Relaxed structures: Ru2CuAl3

One point defect at a time was put into Ru2CuAl3: Al-on-Cu antisite; O interstitial. The perfect cell has 24 atoms. Its lattice was held, and the atoms relaxed.

Ru2CuAl3 (P4/mmm), relaxed in PBEsol:
{"group": "P4/mmm", "cell": {"a": 3.031, "c": 8.567}, "sites": [["Al", "1d", 0.5, 0.5, 0.5], ["Al", "2h", 0.5, 0.5, 0.173], ["Cu", "1a", 0, 0, 0], ["Ru", "2g", 0, 0, 0.3254]]}

A neutral Al-on-Cu antisite in Ru2CuAl3 (P4/mmm), 24-atom cell, relaxed in PBEsol:
{"group": "I4/mmm", "cell": {"a": 6.062, "c": 17.134}, "sites": [["Al", "2a", 0, 0, 0], ["Al", "8f", 0.25, 0.25, 0.25], ["Al", "16m", 0.2414, 0.2414, 0.4126], ["Cu", "2b", 0, 0, 0.5], ["Cu", "4c", 0, 0.5, 0], ["Ru", "4e", 0, 0, 0.156], ["Ru", "4e", 0, 0, 0.3329], ["Ru", "8g", 0, 0.5, 0.1634]]}

A neutral Al-on-Cu antisite in Ru2CuAl3 (P4/mmm), 24-atom cell, relaxed in r2SCAN:
{"group": "I4/mmm", "cell": {"a": 6.072, "c": 17.184}, "sites": [["Al", "2a", 0, 0, 0], ["Al", "8f", 0.25, 0.25, 0.25], ["Al", "16m", 0.2417, 0.2417, 0.4124], ["Cu", "2b", 0, 0, 0.5], ["Cu", "4c", 0, 0.5, 0], ["Ru", "4e", 0, 0, 0.1562], ["Ru", "4e", 0, 0, 0.3331], ["Ru", "8g", 0, 0.5, 0.1633]]}

A neutral O interstitial in Ru2CuAl3 (P4/mmm), 24-atom cell, relaxed in PBEsol:
{"group": "Imm2", "cell": {"a": 6.062, "b": 17.134, "c": 6.062}, "sites": [["Al", "4d", 0, 0.0879, 0.4811], ["Al", "4d", 0, 0.0981, 0.9862], ["Al", "4d", 0, 0.25, 0.4823], ["Al", "4d", 0, 0.2508, 0.9825], ["Al", "4d", 0, 0.4107, 0.9839], ["Al", "4d", 0, 0.4127, 0.4834], ["Cu", "4c", 0.228, 0.5, 0.2132], ["Cu", "4c", 0.2344, 0.5, 0.7534], ["O", "2a", 0, 0, 0.9314], ["Ru", "8e", 0.2478, 0.3362, 0.7339], ["Ru", "8e", 0.2483, 0.3354, 0.2305]]}
